Relaxed structures: W2SiP

In W2SiP, every Si atom was replaced by Ga, Ge or Sn. Each began in the structure of W2SiP, and the atoms and the lattice relaxed within its symmetry.

W2SiP (P4mm), relaxed in LDA (VASP):
{"group": "P4mm", "cell": {"a": 3.125, "c": 5.572}, "sites": [["P", "1b", 0.5, 0.5, 0.7971], ["Si", "1a", 0, 0, 0.5385], ["W", "1a", 0, 0, 0.0022], ["W", "1b", 0.5, 0.5, 0.3297]]}

W2SiP (P4mm), relaxed in SOGGA11 (VASP):
{"group": "P4mm", "cell": {"a": 3.188, "c": 5.657}, "sites": [["P", "1b", 0.5, 0.5, 0.8011], ["Si", "1a", 0, 0, 0.5339], ["W", "1a", 0, 0, 0.9994], ["W", "1b", 0.5, 0.5, 0.333]]}

W2SiP (P4mm), relaxed in r2SCAN+rVV10 (VASP):
{"group": "P4mm", "cell": {"a": 3.141, "c": 5.584}, "sites": [["P", "1b", 0.5, 0.5, 0.797], ["Si", "1a", 0, 0, 0.5384], ["W", "1a", 0, 0, 0.0013], ["W", "1b", 0.5, 0.5, 0.3307]]}

W2SiP (P4mm), relaxed in HSEsol (our DFT code):
{"group": "P4mm", "cell": {"a": 3.123, "c": 5.562}, "sites": [["P", "1b", 0.5, 0.5, 0.7966], ["Si", "1a", 0, 0, 0.5386], ["W", "1a", 0, 0, 0.0007], ["W", "1b", 0.5, 0.5, 0.3316]]}

W2GaP (P4mm), relaxed in PBEsol (our DFT code):
{"group": "P4mm", "cell": {"a": 3.131, "c": 5.892}, "sites": [["Ga", "1a", 0, 0, 0.5441], ["P", "1b", 0.5, 0.5, 0.8174], ["W", "1a", 0, 0, 0.0087], ["W", "1b", 0.5, 0.5, 0.2974]]}

W2GaP (P4mm), relaxed in LDA (VASP):
{"group": "P4mm", "cell": {"a": 3.121, "c": 5.821}, "sites": [["Ga", "1a", 0, 0, 0.5428], ["P", "1b", 0.5, 0.5, 0.8147], ["W", "1a", 0, 0, 0.0102], ["W", "1b", 0.5, 0.5, 0.2998]]}

W2GaP (P4mm), relaxed in SOGGA11 (VASP):
{"group": "P4mm", "cell": {"a": 3.18, "c": 6.068}, "sites": [["Ga", "1a", 0, 0, 0.5406], ["P", "1b", 0.5, 0.5, 0.8294], ["W", "1a", 0, 0, 0.0098], ["W", "1b", 0.5, 0.5, 0.2877]]}

W2GaP (P4mm), relaxed in r2SCAN+rVV10 (VASP):
{"group": "P4mm", "cell": {"a": 3.141, "c": 5.856}, "sites": [["Ga", "1a", 0, 0, 0.5427], ["P", "1b", 0.5, 0.5, 0.8172], ["W", "1a", 0, 0, 0.0094], ["W", "1b", 0.5, 0.5, 0.2982]]}

W2GaP (P4mm), relaxed in HSE06 (our DFT code):
{"group": "P4mm", "cell": {"a": 3.141, "c": 5.908}, "sites": [["Ga", "1a", 0, 0, 0.544], ["P", "1b", 0.5, 0.5, 0.8205], ["W", "1a", 0, 0, 0.0079], ["W", "1b", 0.5, 0.5, 0.295]]}

W2GaP (P4mm), relaxed in HSEsol (our DFT code):
{"group": "P4mm", "cell": {"a": 3.124, "c": 5.832}, "sites": [["Ga", "1a", 0, 0, 0.5444], ["P", "1b", 0.5, 0.5, 0.8165], ["W", "1a", 0, 0, 0.0082], ["W", "1b", 0.5, 0.5, 0.2984]]}

W2GeP (P4mm), relaxed in PBEsol (our DFT code):
{"group": "P4mm", "cell": {"a": 3.171, "c": 5.703}, "sites": [["Ge", "1a", 0, 0, 0.5354], ["P", "1b", 0.5, 0.5, 0.8103], ["W", "1a", 0, 0, 0.0021], ["W", "1b", 0.5, 0.5, 0.3197]]}

W2GeP (P4mm), relaxed in LDA (VASP):
{"group": "P4mm", "cell": {"a": 3.162, "c": 5.682}, "sites": [["Ge", "1a", 0, 0, 0.5343], ["P", "1b", 0.5, 0.5, 0.8118], ["W", "1a", 0, 0, 0.0027], ["W", "1b", 0.5, 0.5, 0.3188]]}

W2GeP (P4mm), relaxed in SOGGA11 (VASP):
{"group": "P4mm", "cell": {"a": 3.225, "c": 5.794}, "sites": [["Ge", "1a", 0, 0, 0.5311], ["P", "1b", 0.5, 0.5, 0.8169], ["W", "1a", 0, 0, 0.0007], ["W", "1b", 0.5, 0.5, 0.3188]]}

W2GeP (P4mm), relaxed in r2SCAN+rVV10 (VASP):
{"group": "P4mm", "cell": {"a": 3.182, "c": 5.689}, "sites": [["Ge", "1a", 0, 0, 0.5334], ["P", "1b", 0.5, 0.5, 0.8121], ["W", "1a", 0, 0, 0.0019], ["W", "1b", 0.5, 0.5, 0.3201]]}

W2GeP (P4mm), relaxed in HSE06 (our DFT code):
{"group": "P4mm", "cell": {"a": 3.18, "c": 5.685}, "sites": [["Ge", "1a", 0, 0, 0.5348], ["P", "1b", 0.5, 0.5, 0.8091], ["W", "1a", 0, 0, 0.0009], ["W", "1b", 0.5, 0.5, 0.3227]]}

W2GeP (P4mm), relaxed in HSEsol (our DFT code):
{"group": "P4mm", "cell": {"a": 3.16, "c": 5.652}, "sites": [["Ge", "1a", 0, 0, 0.5353], ["P", "1b", 0.5, 0.5, 0.8082], ["W", "1a", 0, 0, 0.0011], ["W", "1b", 0.5, 0.5, 0.3229]]}

W2SnP (P4mm), relaxed in PBEsol (our DFT code):
{"group": "P4mm", "cell": {"a": 3.206, "c": 6.338}, "sites": [["P", "1b", 0.5, 0.5, 0.8554], ["Sn", "1a", 0, 0, 0.5384], ["W", "1a", 0, 0, 0.0025], ["W", "1b", 0.5, 0.5, 0.2712]]}

W2SnP (P4mm), relaxed in LDA (VASP):
{"group": "P4mm", "cell": {"a": 3.194, "c": 6.297}, "sites": [["P", "1b", 0.5, 0.5, 0.8548], ["Sn", "1a", 0, 0, 0.5376], ["W", "1a", 0, 0, 0.0032], ["W", "1b", 0.5, 0.5, 0.2719]]}

W2SnP (P4mm), relaxed in SOGGA11 (VASP):
{"group": "P4mm", "cell": {"a": 3.255, "c": 6.453}, "sites": [["P", "1b", 0.5, 0.5, 0.8603], ["Sn", "1a", 0, 0, 0.5376], ["W", "1a", 0, 0, 0.0025], ["W", "1b", 0.5, 0.5, 0.2671]]}

W2SnP (P4mm), relaxed in r2SCAN+rVV10 (VASP):
{"group": "P4mm", "cell": {"a": 3.217, "c": 6.324}, "sites": [["P", "1b", 0.5, 0.5, 0.8572], ["Sn", "1a", 0, 0, 0.5364], ["W", "1a", 0, 0, 0.0031], ["W", "1b", 0.5, 0.5, 0.2708]]}

W2SnP (P4mm), relaxed in HSE06 (our DFT code):
{"group": "P4mm", "cell": {"a": 3.209, "c": 6.356}, "sites": [["P", "1b", 0.5, 0.5, 0.8572], ["Sn", "1a", 0, 0, 0.5382], ["W", "1a", 0, 0, 0.0016], ["W", "1b", 0.5, 0.5, 0.2705]]}

W2SnP (P4mm), relaxed in HSEsol (our DFT code):
{"group": "P4mm", "cell": {"a": 3.189, "c": 6.303}, "sites": [["P", "1b", 0.5, 0.5, 0.8558], ["Sn", "1a", 0, 0, 0.5385], ["W", "1a", 0, 0, 0.0017], ["W", "1b", 0.5, 0.5, 0.2716]]}

W2GaP (P4mm), held on the lattice of W2SiP, relaxed in r2SCAN (our DFT code):
{"group": "P4mm", "cell": {"a": 3.149, "c": 5.601}, "sites": [["Ga", "1a", 0, 0, 0.5422], ["P", "1b", 0.5, 0.5, 0.8059], ["W", "1a", 0, 0, 0.0128], ["W", "1b", 0.5, 0.5, 0.3066]]}

W2GaP (P4mm), held on the lattice of W2SiP, relaxed in PBEsol (our DFT code):
{"group": "P4mm", "cell": {"a": 3.134, "c": 5.596}, "sites": [["Ga", "1a", 0, 0, 0.543], ["P", "1b", 0.5, 0.5, 0.8047], ["W", "1a", 0, 0, 0.0132], ["W", "1b", 0.5, 0.5, 0.3066]]}

W2GaP (P4mm), held on the lattice of W2SiP, relaxed in LDA (VASP):
{"group": "P4mm", "cell": {"a": 3.125, "c": 5.571}, "sites": [["Ga", "1a", 0, 0, 0.542], ["P", "1b", 0.5, 0.5, 0.8042], ["W", "1a", 0, 0, 0.0141], ["W", "1b", 0.5, 0.5, 0.3072]]}

W2GaP (P4mm), held on the lattice of W2SiP, relaxed in SOGGA11 (VASP):
{"group": "P4mm", "cell": {"a": 3.188, "c": 5.657}, "sites": [["Ga", "1a", 0, 0, 0.5396], ["P", "1b", 0.5, 0.5, 0.8114], ["W", "1a", 0, 0, 0.0148], ["W", "1b", 0.5, 0.5, 0.3016]]}

W2GaP (P4mm), held on the lattice of W2SiP, relaxed in r2SCAN+rVV10 (VASP):
{"group": "P4mm", "cell": {"a": 3.14, "c": 5.584}, "sites": [["Ga", "1a", 0, 0, 0.5422], ["P", "1b", 0.5, 0.5, 0.8051], ["W", "1a", 0, 0, 0.0136], ["W", "1b", 0.5, 0.5, 0.3065]]}

W2GaP (P4mm), held on the lattice of W2SiP, relaxed in HSE06 (our DFT code):
{"group": "P4mm", "cell": {"a": 3.14, "c": 5.59}, "sites": [["Ga", "1a", 0, 0, 0.5429], ["P", "1b", 0.5, 0.5, 0.8062], ["W", "1a", 0, 0, 0.0122], ["W", "1b", 0.5, 0.5, 0.3062]]}

W2GaP (P4mm), held on the lattice of W2SiP, relaxed in HSEsol (our DFT code):
{"group": "P4mm", "cell": {"a": 3.123, "c": 5.562}, "sites": [["Ga", "1a", 0, 0, 0.543], ["P", "1b", 0.5, 0.5, 0.8051], ["W", "1a", 0, 0, 0.0123], ["W", "1b", 0.5, 0.5, 0.3071]]}
